Relaxed structures: NiAuSn

In NiAuSn, every Au atom was replaced by Pd, Ag or In. Each began in the structure of NiAuSn, and the atoms and the lattice relaxed within its symmetry.

NiAuSn (I4/mmm), relaxed in vdW-DF3-opt1 (Quantum ESPRESSO):
{"group": "I4/mmm", "cell": {"a": 4.055, "c": 12.553}, "sites": [["Au", "4e", 0, 0, 0.1365], ["Ni", "4c", 0, 0.5, 0], ["Sn", "4e", 0, 0, 0.3559]]}

NiAuSn (I4/mmm), relaxed in LDA (VASP):
{"group": "I4/mmm", "cell": {"a": 4.003, "c": 12.397}, "sites": [["Au", "4e", 0, 0, 0.1359], ["Ni", "4c", 0, 0.5, 0], ["Sn", "4e", 0, 0, 0.3556]]}

NiAuSn (I4/mmm), relaxed in HSE12s (our DFT code):
{"group": "I4/mmm", "cell": {"a": 4.06, "c": 12.507}, "sites": [["Au", "4e", 0, 0, 0.14], ["Ni", "4c", 0, 0.5, 0], ["Sn", "4e", 0, 0, 0.3609]]}

NiPdSn (I4/mmm), unstable to distortion according to a learned potential, relaxed in PBEsol (our DFT code):
{"group": "I4/mmm", "cell": {"a": 3.873, "c": 12.609}, "sites": [["Ni", "4c", 0, 0.5, 0], ["Pd", "4e", 0, 0, 0.1422], ["Sn", "4e", 0, 0, 0.3548]]}

NiPdSn (I4/mmm), unstable to distortion according to a learned potential, relaxed in vdW-DF3-opt1 (Quantum ESPRESSO):
{"group": "I4/mmm", "cell": {"a": 3.887, "c": 12.657}, "sites": [["Ni", "4c", 0, 0.5, 0], ["Pd", "4e", 0, 0, 0.1426], ["Sn", "4e", 0, 0, 0.3553]]}

NiPdSn (I4/mmm), unstable to distortion according to a learned potential, relaxed in LDA (VASP):
{"group": "I4/mmm", "cell": {"a": 3.844, "c": 12.482}, "sites": [["Ni", "4c", 0, 0.5, 0], ["Pd", "4e", 0, 0, 0.1418], ["Sn", "4e", 0, 0, 0.355]]}

NiPdSn (I4/mmm), unstable to distortion according to a learned potential, relaxed in r2SCAN+rVV10 (our DFT code):
{"group": "I4/mmm", "cell": {"a": 3.878, "c": 12.623}, "sites": [["Ni", "4c", 0, 0.5, 0], ["Pd", "4e", 0, 0, 0.1442], ["Sn", "4e", 0, 0, 0.3567]]}

NiAgSn (I4/mmm), relaxed in r2SCAN (our DFT code):
{"group": "I4/mmm", "cell": {"a": 4.083, "c": 12.577}, "sites": [["Ag", "4e", 0, 0, 0.1406], ["Ni", "4c", 0, 0.5, 0], ["Sn", "4e", 0, 0, 0.3652]]}

NiAgSn (I4/mmm), relaxed in PBEsol (our DFT code):
{"group": "I4/mmm", "cell": {"a": 4.043, "c": 12.498}, "sites": [["Ag", "4e", 0, 0, 0.1394], ["Ni", "4c", 0, 0.5, 0], ["Sn", "4e", 0, 0, 0.3622]]}

NiAgSn (I4/mmm), relaxed in vdW-DF3-opt1 (Quantum ESPRESSO):
{"group": "I4/mmm", "cell": {"a": 4.057, "c": 12.525}, "sites": [["Ag", "4e", 0, 0, 0.1396], ["Ni", "4c", 0, 0.5, 0], ["Sn", "4e", 0, 0, 0.3624]]}

NiAgSn (I4/mmm), relaxed in LDA (VASP):
{"group": "I4/mmm", "cell": {"a": 4.005, "c": 12.351}, "sites": [["Ag", "4e", 0, 0, 0.1385], ["Ni", "4c", 0, 0.5, 0], ["Sn", "4e", 0, 0, 0.3617]]}

NiAgSn (I4/mmm), relaxed in r2SCAN+rVV10 (our DFT code):
{"group": "I4/mmm", "cell": {"a": 4.057, "c": 12.527}, "sites": [["Ag", "4e", 0, 0, 0.1408], ["Ni", "4c", 0, 0.5, 0], ["Sn", "4e", 0, 0, 0.3643]]}

NiAgSn (I4/mmm), relaxed in HSE12s (our DFT code):
{"group": "I4/mmm", "cell": {"a": 4.055, "c": 12.818}, "sites": [["Ag", "4e", 0, 0, 0.1492], ["Ni", "4c", 0, 0.5, 0], ["Sn", "4e", 0, 0, 0.3714]]}

NiInSn (I4/mmm), relaxed in PBEsol (our DFT code):
{"group": "I4/mmm", "cell": {"a": 4.358, "c": 12.05}, "sites": [["In", "4e", 0, 0, 0.1317], ["Ni", "4c", 0, 0.5, 0], ["Sn", "4e", 0, 0, 0.3697]]}

NiInSn (I4/mmm), relaxed in vdW-DF3-opt1 (Quantum ESPRESSO):
{"group": "I4/mmm", "cell": {"a": 4.371, "c": 12.073}, "sites": [["In", "4e", 0, 0, 0.1314], ["Ni", "4c", 0, 0.5, 0], ["Sn", "4e", 0, 0, 0.3697]]}

NiInSn (I4/mmm), relaxed in LDA (VASP):
{"group": "I4/mmm", "cell": {"a": 4.316, "c": 11.922}, "sites": [["In", "4e", 0, 0, 0.1314], ["Ni", "4c", 0, 0.5, 0], ["Sn", "4e", 0, 0, 0.3696]]}

NiInSn (I4/mmm), relaxed in r2SCAN+rVV10 (our DFT code):
{"group": "I4/mmm", "cell": {"a": 4.363, "c": 12.038}, "sites": [["In", "4e", 0, 0, 0.1318], ["Ni", "4c", 0, 0.5, 0], ["Sn", "4e", 0, 0, 0.37]]}

NiInSn (I4/mmm), relaxed in HSE06 (our DFT code):
{"group": "I4/mmm", "cell": {"a": 4.375, "c": 12.083}, "sites": [["In", "4e", 0, 0, 0.1327], ["Ni", "4c", 0, 0.5, 0], ["Sn", "4e", 0, 0, 0.3709]]}

NiInSn (I4/mmm), relaxed in HSE12s (our DFT code):
{"group": "I4/mmm", "cell": {"a": 4.367, "c": 12.069}, "sites": [["In", "4e", 0, 0, 0.1327], ["Ni", "4c", 0, 0.5, 0], ["Sn", "4e", 0, 0, 0.3713]]}

NiInSn (I4/mmm), held on the lattice of NiAuSn, relaxed in r2SCAN (our DFT code):
{"group": "I4/mmm", "cell": {"a": 4.062, "c": 12.555}, "sites": [["In", "4e", 0, 0, 0.1373], ["Ni", "4c", 0, 0.5, 0], ["Sn", "4e", 0, 0, 0.3663]]}

NiInSn (I4/mmm), held on the lattice of NiAuSn, relaxed in PBEsol (our DFT code):
{"group": "I4/mmm", "cell": {"a": 4.033, "c": 12.517}, "sites": [["In", "4e", 0, 0, 0.1375], ["Ni", "4c", 0, 0.5, 0], ["Sn", "4e", 0, 0, 0.3654]]}

NiInSn (I4/mmm), held on the lattice of NiAuSn, relaxed in vdW-DF3-opt1 (Quantum ESPRESSO):
{"group": "I4/mmm", "cell": {"a": 4.055, "c": 12.553}, "sites": [["In", "4e", 0, 0, 0.1368], ["Ni", "4c", 0, 0.5, 0], ["Sn", "4e", 0, 0, 0.3652]]}

NiInSn (I4/mmm), held on the lattice of NiAuSn, relaxed in LDA (VASP):
{"group": "I4/mmm", "cell": {"a": 4.003, "c": 12.395}, "sites": [["In", "4e", 0, 0, 0.1371], ["Ni", "4c", 0, 0.5, 0], ["Sn", "4e", 0, 0, 0.3652]]}

NiInSn (I4/mmm), held on the lattice of NiAuSn, relaxed in r2SCAN+rVV10 (our DFT code):
{"group": "I4/mmm", "cell": {"a": 4.038, "c": 12.517}, "sites": [["In", "4e", 0, 0, 0.1376], ["Ni", "4c", 0, 0.5, 0], ["Sn", "4e", 0, 0, 0.3659]]}

NiInSn (I4/mmm), held on the lattice of NiAuSn, relaxed in HSE12s (our DFT code):
{"group": "I4/mmm", "cell": {"a": 4.06, "c": 12.506}, "sites": [["In", "4e", 0, 0, 0.1386], ["Ni", "4c", 0, 0.5, 0], ["Sn", "4e", 0, 0, 0.368]]}
